Mg4Be3S6Se (R3m)

Mg4Be3S6Se was modelled from Cd4Zn3S6Se (R3m; itself made from CdS by substitution) by replacing Zn by Hg, then replacing Cd by Mg, then replacing Hg by Be.

Structure relaxed by HSE06 in the program VASP. Relaxed separately: r2SCAN (VASP), the machine-learned potential SevenNet-0 and PBEsol (VASP).

Computing times, on virtual CPUs of a shared Intel Xeon server
Method | k-points | One run
HSE06 (VASP) | 3×3×3 | 3.3 min on 8 CPUs
PBEsol (VASP) | 8×8×8 | 2.1 min on 4 CPUs
r2SCAN (VASP) | 8×8×8 | 4.5 min on 6 CPUs
SevenNet-0 | n/a | under 1 s on 1 CPU
One run is the wall time to compute the 14-atom cell from scratch, at fixed geometry with those k-points, plus any analysis of its bands, orbitals and charges, which differs between methods. Semilocal runs correct the energies, forces and stresses of HSE06 (VASP) for a coarse k-mesh, and a single run's time leaves them out.

The formation energy's elemental references include the S8 molecule. The HSE06 k-mesh is coarse, which can put its gap about 0.1 eV off.

Band gap (eV): HSE06 gives 3.24, r2SCAN gives 2.79, PBEsol gives 2.09
Formation energy (eV/atom): HSE06 gives −1.234, r2SCAN gives −1.314, SevenNet-0 gives −1.117, PBEsol gives −1.120
Volume per atom (Å³): HSE06 gives 19.31, r2SCAN gives 19.41, SevenNet-0 gives 19.63, PBEsol gives 19.19
Bulk modulus (GPa): SevenNet-0 gives 62
Harmonic-mean electron mass (m_e): r2SCAN gives 0.418
Harmonic-mean hole mass (m_e): r2SCAN gives 0.68

In HSE06 the gap is indirect; the valence edge is mainly Se p.

At 0 K, SevenNet-0 finds no imaginary vibration in a supercell of 56 atoms.

Trigonal, R3m (No. 160, hexagonal axes), with a = 3.760 Å, c = 66.270 Å
S 3a (0, 0, 0.0317), 3a (0, 0, 0.7499), 3a (0, 0, 0.4684), 3a (0, 0, 0.8986), 3a (0, 0, 0.6063), 3a (0, 0, 0.3138)
Be 3a (0, 0, 0.1445), 3a (0, 0, 0.5749), 3a (0, 0, 0.2824)
Se 3a (0, 0, 0.1777)
Mg 3a (0, 0, 0.9951), 3a (0, 0, 0.7133), 3a (0, 0, 0.4315), 3a (0, 0, 0.8618)